Monoclinic Ba2CaPbSe4 from first principles

Ba2CaPbSe4 was built from Ba2CaSnTe4 (P2/m) by replacing Sn by Pb, then replacing Te by Se.

How was it computed?
Structure relaxed by r2SCAN in our DFT code. Also run on that structure: the hybrid HSE06 (VASP). Relaxed separately: PBEsol (our DFT code) and the machine-learned potential PET-OMat-S.

Computing times, on virtual CPUs of a shared AMD EPYC server
Method | k-points | One run
r2SCAN (our DFT code) | 3×5×3 | 56 s on 1 CPU
PBEsol (our DFT code) | 3×5×3 | 39 s on 1 CPU
r2SCAN+rVV10 (our DFT code) | 3×5×3 | 31 s on 1 CPU
RS-DDH (VASP) | 2×3×2 | not given
HSE06 (VASP) | 2×4×2 | not given
PET-OMat-S | n/a | under 1 s on 1 CPU
One run is the wall time to compute the 8-atom cell from scratch, at fixed geometry with those k-points, plus any analysis of its bands, orbitals and charges, which differs between methods. One run of RS-DDH (VASP) leaves out the run for its permittivity. Semilocal runs correct the energies, forces and stresses of HSE06 (VASP) for a coarse k-mesh, and a single run's time leaves them out.

Spin-orbit coupling is left out of the properties listed below, though the crystal holds Pb. The HSE06 k-mesh is coarse, which can put its gap about 0.05 eV off.

Where are the atoms?
The crystal is monoclinic (P2/m). Its primitive cell in fractional coordinates:
a, b, c = 7.759, 4.496, 7.814 Å; α, β, γ = 90°, 109.43°, 90°
Ca 0.5 0.5 0
Pb 0.5 0 0.5
Se 0.2723 0 0.7632
Se 0.7277 0 0.2368
Se 0.2686 0.5 0.2496
Se 0.7314 0.5 0.7504
Ba 0 0 0
Ba 0 0.5 0.5

Ba has 6 Se at 3.24 to 3.30 Å; Ca has 6 Se at 3.06 to 3.07 Å; Pb has 6 Se at 3.13 Å.

What does the calculation predict?
Property | r2SCAN | HSE06 | PBEsol | PET-OMat-S
Band gap (eV) | 2.34 | 2.76 | 1.81 | n/a
Formation energy (eV/atom) | −1.913 | n/a | −1.656 | −1.643
Volume per atom (Å³) | 32.13 | n/a | 30.87 | 32.70
Mean static permittivity | 19.1 | n/a | 18.2 | n/a
Bulk modulus (GPa) | n/a | n/a | 46 | 40
Mean electronic permittivity | 6.15 | n/a | 7.10 | n/a
Shear modulus (GPa) | n/a | n/a | 25 | 23
Debye temperature from elasticity (K) | n/a | n/a | 222 | 217
Highest TO phonon at Γ (cm⁻¹) | 181 | n/a | 182 | 172

In r2SCAN the gap is indirect; the valence edge is mainly Se p; the conduction edge is mainly Ba d and Ca d.

What is known of its stability?
At 0 K, r2SCAN finds no imaginary vibration at the zone centre.